Relaxed structures: TaFeSb

Biaxial strain was applied to TaFeSb in the (001) plane. Positive strain is tensile. Indices refer to the conventional cell of the ordered crystal (F-43m). The atoms and the rest of the lattice relaxed, so that the only stress is the imposed one.

TaFeSb (F-43m), -1% biaxial strain in the (001) plane, relaxed in PBEsol (VASP):
{"group": "I-4m2", "cell": {"a": 4.122, "c": 5.926}, "sites": [["Fe", "2d", 0, 0.5, 0.75], ["Sb", "2b", 0, 0, 0.5], ["Ta", "2a", 0, 0, 0]]}

TaFeSb (F-43m), -1% biaxial strain in the (001) plane, relaxed in WC (GPAW):
{"group": "I-4m2", "cell": {"a": 4.128, "c": 5.936}, "sites": [["Fe", "2d", 0, 0.5, 0.75], ["Sb", "2b", 0, 0, 0.5], ["Ta", "2a", 0, 0, 0]]}

TaFeSb (F-43m), -0.5% biaxial strain in the (001) plane, relaxed in PBEsol (VASP):
{"group": "I-4m2", "cell": {"a": 4.142, "c": 5.906}, "sites": [["Fe", "2d", 0, 0.5, 0.75], ["Sb", "2b", 0, 0, 0.5], ["Ta", "2a", 0, 0, 0]]}

TaFeSb (F-43m), -0.5% biaxial strain in the (001) plane, relaxed in WC (GPAW):
{"group": "I-4m2", "cell": {"a": 4.149, "c": 5.916}, "sites": [["Fe", "2d", 0, 0.5, 0.75], ["Sb", "2b", 0, 0, 0.5], ["Ta", "2a", 0, 0, 0]]}

TaFeSb (F-43m), +0.5% biaxial strain in the (001) plane, relaxed in PBEsol (VASP):
{"group": "I-4m2", "cell": {"a": 4.184, "c": 5.87}, "sites": [["Fe", "2d", 0, 0.5, 0.75], ["Sb", "2b", 0, 0, 0.5], ["Ta", "2a", 0, 0, 0]]}

TaFeSb (F-43m), +0.5% biaxial strain in the (001) plane, relaxed in WC (GPAW):
{"group": "I-4m2", "cell": {"a": 4.191, "c": 5.879}, "sites": [["Fe", "2d", 0, 0.5, 0.75], ["Sb", "2b", 0, 0, 0.5], ["Ta", "2a", 0, 0, 0]]}

TaFeSb (F-43m), +1% biaxial strain in the (001) plane, relaxed in PBEsol (VASP):
{"group": "I-4m2", "cell": {"a": 4.205, "c": 5.852}, "sites": [["Fe", "2c", 0, 0.5, 0.25], ["Sb", "2b", 0, 0, 0.5], ["Ta", "2a", 0, 0, 0]]}

TaFeSb (F-43m), +1% biaxial strain in the (001) plane, relaxed in WC (GPAW):
{"group": "I-4m2", "cell": {"a": 4.212, "c": 5.861}, "sites": [["Fe", "2c", 0, 0.5, 0.25], ["Sb", "2b", 0, 0, 0.5], ["Ta", "2a", 0, 0, 0]]}

TaFeSb (F-43m), +1% biaxial strain in the (001) plane, other dimensions held, relaxed in PBEsol (VASP):
{"group": "I-4m2", "cell": {"a": 4.205, "c": 5.888}, "sites": [["Fe", "2c", 0, 0.5, 0.25], ["Sb", "2b", 0, 0, 0.5], ["Ta", "2a", 0, 0, 0]]}

TaFeSb (F-43m), +1% biaxial strain in the (001) plane, other dimensions held, relaxed in WC (GPAW):
{"group": "I-4m2", "cell": {"a": 4.212, "c": 5.897}, "sites": [["Fe", "2c", 0, 0.5, 0.25], ["Sb", "2b", 0, 0, 0.5], ["Ta", "2a", 0, 0, 0]]}
